Sr2In (Cmc21)

The starting structure is a calculated one from the Alexandria database (agm005483890).

Structure relaxed by r2SCAN in our DFT code. Also run on that structure: the hybrid HSE06 (our DFT code). Relaxed separately: PBEsol (our DFT code) and the machine-learned potential PET-OMat-S.

Computing times, on virtual CPUs of a shared Intel Xeon server
Method | k-points | One run
r2SCAN (our DFT code) | 9×9×4 | 1.9 min on 2 CPUs
r2SCAN (VASP) | 9×9×4 | not given
PBEsol (our DFT code) | 9×9×4 | 2.2 min on 1 CPU
r2SCAN+D4 (our DFT code) | 9×9×4 | 2.6 min on 1 CPU
HSE06 (our DFT code) | 9×9×4 | 2.1 min on 8 CPUs
HISS (our DFT code) | 9×9×4 | 2.4 min on 8 CPUs
PET-OMat-S | n/a | under 1 s on 1 CPU
One run is the wall time to compute the 6-atom cell from scratch, at fixed geometry with those k-points, plus any analysis of its bands, orbitals and charges, which differs between methods.

HSE06 tends to make a metal's bands too wide and its moments too large, so a GGA is often nearer to measurement. The density of states is a broadened average over interpolated bands, and can be 20% or more from the value at the Fermi level itself.

The crystal is orthorhombic (Cmc21). Its primitive cell in JSON:
{"lattice_angstrom": [[2.054, -7.7203, 0.0], [2.054, 7.7203, 0.0], [0.0, 0.0, 8.1868]], "species": ["Sr", "Sr", "Sr", "Sr", "In", "In"], "fractional": [[0.9772, 0.0228, 0.0037], [0.0228, 0.9772, 0.5037], [0.7181, 0.2819, 0.1716], [0.2819, 0.7181, 0.6716], [0.6181, 0.3819, 0.7909], [0.3819, 0.6181, 0.2909]]}

Property | r2SCAN | HSE06 | PBEsol | PET-OMat-S
Formation energy (eV/atom) | −0.331 | n/a | −0.250 | −0.265
Volume per atom (Å³) | 43.27 | n/a | 40.98 | 43.12
Bulk modulus (GPa) | n/a | n/a | 20 | 19
Density of states at E_F (states/eV per atom) | 0.83 | 0.66 | 0.96 | n/a
Shear modulus (GPa) | n/a | n/a | 8 | 9
Debye temperature from elasticity (K) | n/a | n/a | 135 | 147
Highest phonon at Γ (cm⁻¹) | n/a | n/a | 123 | 120

It has no band gap in r2SCAN. It has none in HSE06 or HISS either.

At 0 K, PBEsol finds no imaginary vibration at the zone centre, though PET-OMat-S finds it unstable, with imaginary vibration in a supercell of 48 atoms (down to 26i cm⁻¹).